Relaxed structures: Sb2SnSe5

In Sb2SnSe5, a fraction x of the Se atoms was replaced by Te. Every composition used one cell of 8 atoms with 5 of these sites, and the atoms and the lattice relaxed.

Sb2SnSe5 (P1), relaxed in HSE06+D3 (VASP):
8
Lattice="6.9151 -0.0184 0.0748 -1.8391 6.4857 -0.0975 -0.2875 -3.4512 6.2426" pbc="T T T"
Sn 5.056 6.423 -0.019
Se 2.173 0.349 1.218
Se 3.875 4.912 1.672
Sb -0.827 3.837 2.367
Se 5.099 1.896 3.939
Se 1.68 -1.028 4.397
Sb 1.308 3.53 5.114
Se 5.093 -1.491 6.061

Sb2SnSe5 (P1), relaxed in rev-vdW-DF2 (VASP):
8
Lattice="6.8351 -0.1055 0.1724 -1.8963 6.1399 -0.2545 -0.1545 -3.3778 6.3199" pbc="T T T"
Sn 4.88 5.947 -0.058
Se 2.164 0.312 1.291
Se 3.646 4.54 1.743
Sb -0.852 3.596 2.254
Se 5.16 1.431 3.977
Se 1.785 -0.935 4.514
Sb 1.311 3.159 4.999
Se 5.218 -1.473 6.032

Sb2SnTeSe4 (P1), relaxed in rev-vdW-DF2 (VASP):
8
Lattice="6.8887 -0.04 0.1531 -1.8492 6.1745 -0.3127 -0.2083 -3.4721 6.3477" pbc="T T T"
Sn 5.02 5.972 -0.138
Se 2.219 0.225 1.274
Se 3.709 4.526 1.573
Sb -0.851 3.576 2.24
Se 5.217 1.44 3.881
Te 1.664 -0.694 4.635
Sb 1.354 3.203 4.945
Se 5.262 -1.555 6.069

Sb2SnTeSe4 (P1), relaxed in r2SCAN+D3(BJ) (VASP):
8
Lattice="6.8757 0.0171 0.1942 -1.7965 6.3163 -0.2721 -0.1991 -3.509 6.3502" pbc="T T T"
Sn 5.062 6.181 -0.052
Se 2.215 0.224 1.2
Se 3.819 4.726 1.653
Sb -0.804 3.677 2.3
Se 5.163 1.681 3.96
Te 1.705 -0.751 4.59
Sb 1.458 3.361 4.998
Se 5.211 -1.57 6.242

Sb2SnTe3Se2 (P1), relaxed in rev-vdW-DF2 (VASP):
8
Lattice="6.8442 -0.0775 0.1742 -1.8681 6.297 -0.3393 -0.1787 -3.5457 6.6103" pbc="T T T"
Se 2.142 0.351 1.353
Te 3.469 4.524 1.656
Sb -0.761 3.687 2.259
Te 5.29 1.279 3.995
Te 1.742 -0.793 4.755
Sb 1.332 3.249 5.268
Se 5.256 -1.575 6.376
Sn 4.754 2.557 6.445

Sb2SnTe3Se2 (P1), relaxed in r2SCAN+D3(BJ) (VASP):
8
Lattice="6.8437 -0.0665 0.2115 -1.8576 6.5402 -0.3125 -0.1486 -3.6478 6.5741" pbc="T T T"
Sn 4.92 6.355 -0.081
Se 2.111 0.364 1.288
Te 3.562 4.727 1.706
Sb -0.728 3.86 2.282
Te 5.243 1.538 4.025
Te 1.824 -0.892 4.695
Sb 1.391 3.435 5.277
Se 5.249 -1.705 6.475

Sb2SnTe4Se (P1), relaxed in rev-vdW-DF2 (VASP):
8
Lattice="7.0643 -0.0441 -0.0735 -1.8908 6.1699 -0.3541 -0.43 -3.5633 6.6901" pbc="T T T"
Te 3.609 4.442 1.314
Te 2.299 0.43 1.524
Sb -0.886 3.531 2.262
Te 5.321 1.144 3.753
Te 1.462 -0.817 4.833
Sb 1.172 3.136 5.233
Se 5.209 -1.589 6.092
Sn 4.744 2.446 6.211

Sb2SnTe4Se (P1), relaxed in r2SCAN+D3(BJ) (VASP):
8
Lattice="7.0158 -0.0215 0.0199 -1.8609 6.4222 -0.3244 -0.3509 -3.656 6.6659" pbc="T T T"
Te 2.278 0.395 1.418
Te 3.66 4.65 1.439
Sb -0.843 3.726 2.324
Te 5.27 1.443 3.884
Te 1.586 -0.884 4.785
Sb 1.299 3.362 5.216
Se 5.231 -1.682 6.285
Sn 4.756 2.615 6.353

Sb2SnTe5 (P1), relaxed in rev-vdW-DF2 (VASP):
8
Lattice="7.2586 -0.0228 -0.13 -1.9184 6.4184 -0.3101 -0.4959 -3.679 6.6131" pbc="T T T"
Te 3.768 4.668 1.28
Te 2.357 0.365 1.521
Sb -0.938 3.713 2.303
Te 5.465 1.302 3.643
Te 1.436 -0.85 4.824
Sb 1.094 3.301 5.196
Te 5.355 -1.548 5.873
Sn 4.876 2.535 6.141

Sb2SnTe5 (P1), relaxed in r2SCAN+D3(BJ) (VASP):
8
Lattice="7.2467 -0.0327 -0.0394 -1.9265 6.6156 -0.2623 -0.4073 -3.7145 6.6382" pbc="T T T"
Te 2.351 0.327 1.412
Te 3.825 4.841 1.442
Sb -0.933 3.864 2.393
Te 5.416 1.541 3.841
Te 1.576 -0.924 4.795
Sb 1.213 3.484 5.239
Te 5.397 -1.594 6.135
Sn 4.912 2.702 6.33
